Relaxed structures: TbAgTe2

In TbAgTe2, every Tb atom was replaced by La or Gd. Each began in the structure of TbAgTe2, and the atoms and the lattice relaxed within its symmetry.

TbAgTe2 (P-421m), spin-polarized, relaxed in r2SCANh:
{"group": "P-42_1m", "cell": {"a": 7.179, "c": 9.354}, "sites": [["Ag", "4d", 0, 0, 0.2501], ["Tb", "2c", 0, 0.5, 0.1472], ["Tb", "2c", 0, 0.5, 0.647], ["Te", "4e", 0.2022, 0.7022, 0.3905], ["Te", "4e", 0.2023, 0.7023, 0.8901]]}

LaAgTe2 (P-421m), relaxed in r2SCANh:
{"group": "P-42_1m", "cell": {"a": 7.41, "c": 4.913}, "sites": [["Ag", "2a", 0, 0, 0], ["La", "2c", 0, 0.5, 0.2302], ["Te", "4e", 0.2003, 0.7003, 0.7416]]}

LaAgTe2 (P-421m), relaxed in HSE06:
{"group": "P-42_1m", "cell": {"a": 7.395, "c": 4.923}, "sites": [["Ag", "2a", 0, 0, 0], ["La", "2c", 0, 0.5, 0.2258], ["Te", "4e", 0.2, 0.7, 0.7389]]}

GdAgTe2 (P-421m), spin-polarized, relaxed in r2SCANh:
{"group": "P-42_1m", "cell": {"a": 7.217, "c": 4.694}, "sites": [["Ag", "2a", 0, 0, 0], ["Gd", "2c", 0, 0.5, 0.2082], ["Te", "4e", 0.2021, 0.7021, 0.7217]]}

GdAgTe2 (P-421m), spin-polarized, relaxed in HSE06:
{"group": "P-42_1m", "cell": {"a": 7.202, "c": 4.715}, "sites": [["Ag", "2a", 0, 0, 0], ["Gd", "2c", 0, 0.5, 0.2049], ["Te", "4e", 0.2018, 0.7018, 0.7194]]}

LaAgTe2 (P-421m), held on the lattice of TbAgTe2, relaxed in PBEsol:
{"group": "P-42_1m", "cell": {"a": 6.969, "c": 4.699}, "sites": [["Ag", "2a", 0, 0, 0], ["La", "2c", 0, 0.5, 0.1558], ["Te", "4e", 0.2078, 0.7078, 0.6776]]}

LaAgTe2 (P-421m), held on the lattice of TbAgTe2, relaxed in r2SCANh:
{"group": "P-42_1m", "cell": {"a": 7.186, "c": 4.676}, "sites": [["Ag", "2a", 0, 0, 0], ["La", "2c", 0, 0.5, 0.1822], ["Te", "4e", 0.2062, 0.7062, 0.6994]]}

LaAgTe2 (P-421m), held on the lattice of TbAgTe2, relaxed in HSE06:
{"group": "P-42_1m", "cell": {"a": 7.171, "c": 4.702}, "sites": [["Ag", "2a", 0, 0, 0], ["La", "2c", 0, 0.5, 0.1783], ["Te", "4e", 0.2062, 0.7062, 0.6968]]}
